Relaxed structures: TiGe2O6

A uniaxial stress strained TiGe2O6 along [001]. Positive strain is tensile. Indices refer to the conventional cell of the ordered crystal (C2). The atoms and the rest of the lattice relaxed, so that the only stress is the imposed one.

TiGe2O6 (C2), -3% uniaxial strain along [001], relaxed in PBEsol (VASP):
{"group": "C2", "cell": {"a": 9.62, "b": 5.001, "c": 5.606, "beta": 91.73}, "sites": [["Ge", "4c", 0.2353, 0.223, 0.3348], ["O", "4c", 0.0773, 0.3459, 0.2231], ["O", "4c", 0.1329, 0.7698, 0.8689], ["O", "4c", 0.218, 0.879, 0.3926], ["Ti", "2a", 0, 0.5648, 0]]}

TiGe2O6 (C2), -1.5% uniaxial strain along [001], relaxed in PBEsol (VASP):
{"group": "C2", "cell": {"a": 9.569, "b": 4.993, "c": 5.693, "beta": 91.61}, "sites": [["Ge", "4c", 0.2355, 0.2245, 0.3352], ["O", "4c", 0.0771, 0.3455, 0.2217], ["O", "4c", 0.1332, 0.7678, 0.8689], ["O", "4c", 0.2176, 0.8809, 0.3967], ["Ti", "2a", 0, 0.5628, 0]]}

TiGe2O6 (C2), +1.5% uniaxial strain along [001], relaxed in PBEsol (VASP):
{"group": "C2", "cell": {"a": 9.494, "b": 4.977, "c": 5.866, "beta": 91.41}, "sites": [["Ge", "4c", 0.2367, 0.2274, 0.3357], ["O", "4c", 0.0784, 0.3443, 0.2172], ["O", "4c", 0.1321, 0.764, 0.8663], ["O", "4c", 0.2175, 0.885, 0.4041], ["Ti", "2a", 0, 0.5585, 0]]}

TiGe2O6 (C2), +3% uniaxial strain along [001], relaxed in PBEsol (VASP):
{"group": "C2", "cell": {"a": 9.464, "b": 4.97, "c": 5.953, "beta": 91.34}, "sites": [["Ge", "4c", 0.2376, 0.2289, 0.3361], ["O", "4c", 0.0797, 0.3437, 0.2144], ["O", "4c", 0.1309, 0.762, 0.864], ["O", "4c", 0.2176, 0.8872, 0.4074], ["Ti", "2a", 0, 0.5563, 0]]}

TiGe2O6 (C2), +3% uniaxial strain along [001], other dimensions held, relaxed in PBEsol (VASP):
{"group": "C2", "cell": {"a": 9.521, "b": 4.985, "c": 5.953, "beta": 91.51}, "sites": [["Ge", "4c", 0.2388, 0.2292, 0.336], ["O", "4c", 0.0824, 0.3438, 0.2116], ["O", "4c", 0.129, 0.7604, 0.8611], ["O", "4c", 0.2181, 0.8888, 0.4075], ["Ti", "2a", 0, 0.5557, 0]]}
